Relaxed structures: Li3Ba2TaN4

In Li3Ba2TaN4, a fraction x of the Ta atoms was replaced by Nb. Every composition used one cell of 20 atoms with 2 of these sites, and the atoms and the lattice relaxed.

Li3Ba2TaN4 (C2/c), relaxed in HSE06 (VASP):
{"group": "C2/c", "cell": {"a": 11.225, "b": 5.643, "c": 11.029, "beta": 118.88}, "sites": [["Ba", "8f", 0.1512, 0.2782, 0.1106], ["Li", "4e", 0, 0.1162, 0.25], ["Li", "8f", 0.1791, 0.2109, 0.5455], ["N", "8f", 0.0783, 0.1617, 0.6631], ["N", "8f", 0.1373, 0.429, 0.3875], ["Ta", "4e", 0, 0.3641, 0.75]]}

Li3Ba2TaN4 (C2/c), relaxed in PBEsol (VASP):
{"group": "C2/c", "cell": {"a": 11.21, "b": 5.593, "c": 10.958, "beta": 119.08}, "sites": [["Ba", "8f", 0.1547, 0.2892, 0.1138], ["Li", "4e", 0, 0.1264, 0.25], ["Li", "8f", 0.172, 0.1976, 0.5369], ["N", "8f", 0.0753, 0.1513, 0.6594], ["N", "8f", 0.1401, 0.4348, 0.3871], ["Ta", "4e", 0, 0.3558, 0.75]]}

Li3Ba2TaN4 (C2/c), relaxed in r2SCAN (VASP):
{"group": "C2/c", "cell": {"a": 11.249, "b": 5.656, "c": 11.06, "beta": 118.74}, "sites": [["Ba", "8f", 0.1512, 0.2798, 0.1107], ["Li", "4e", 0, 0.1159, 0.25], ["Li", "8f", 0.1791, 0.21, 0.5459], ["N", "8f", 0.0786, 0.1619, 0.663], ["N", "8f", 0.1369, 0.4271, 0.3872], ["Ta", "4e", 0, 0.3648, 0.75]]}

Li6Ba4TaNbN8 (C2), relaxed in r2SCAN (VASP):
{"group": "C2", "cell": {"a": 11.239, "b": 5.654, "c": 11.053, "beta": 118.72}, "sites": [["Ba", "4c", 0.151, 0.7199, 0.3602], ["Ba", "4c", 0.1512, 0.2808, 0.8612], ["Li", "2a", 0, 0.1149, 0], ["Li", "2b", 0, 0.8843, 0.5], ["Li", "4c", 0.1789, 0.7903, 0.7957], ["Li", "4c", 0.1792, 0.21, 0.2961], ["N", "4c", 0.0784, 0.8383, 0.913], ["N", "4c", 0.0786, 0.1616, 0.4129], ["N", "4c", 0.1369, 0.5727, 0.6373], ["N", "4c", 0.1369, 0.427, 0.1372], ["Nb", "2a", 0, 0.6351, 0], ["Ta", "2b", 0, 0.3646, 0.5]]}

Li3Ba2NbN4 (C2/c), relaxed in HSE06 (VASP):
{"group": "C2/c", "cell": {"a": 11.207, "b": 5.631, "c": 11.005, "beta": 118.85}, "sites": [["Ba", "8f", 0.1517, 0.2815, 0.1112], ["Li", "4e", 0, 0.1165, 0.25], ["Li", "8f", 0.178, 0.2077, 0.5442], ["N", "8f", 0.0776, 0.1608, 0.6627], ["N", "8f", 0.1373, 0.4298, 0.3873], ["Nb", "4e", 0, 0.3632, 0.75]]}

Li3Ba2NbN4 (C2/c), relaxed in PBEsol (VASP):
{"group": "C2/c", "cell": {"a": 11.196, "b": 5.577, "c": 10.936, "beta": 119.08}, "sites": [["Ba", "8f", 0.1554, 0.2928, 0.1146], ["Li", "4e", 0, 0.1274, 0.25], ["Li", "8f", 0.1702, 0.194, 0.5348], ["N", "8f", 0.0743, 0.1498, 0.6587], ["N", "8f", 0.1405, 0.4358, 0.3868], ["Nb", "4e", 0, 0.3545, 0.75]]}
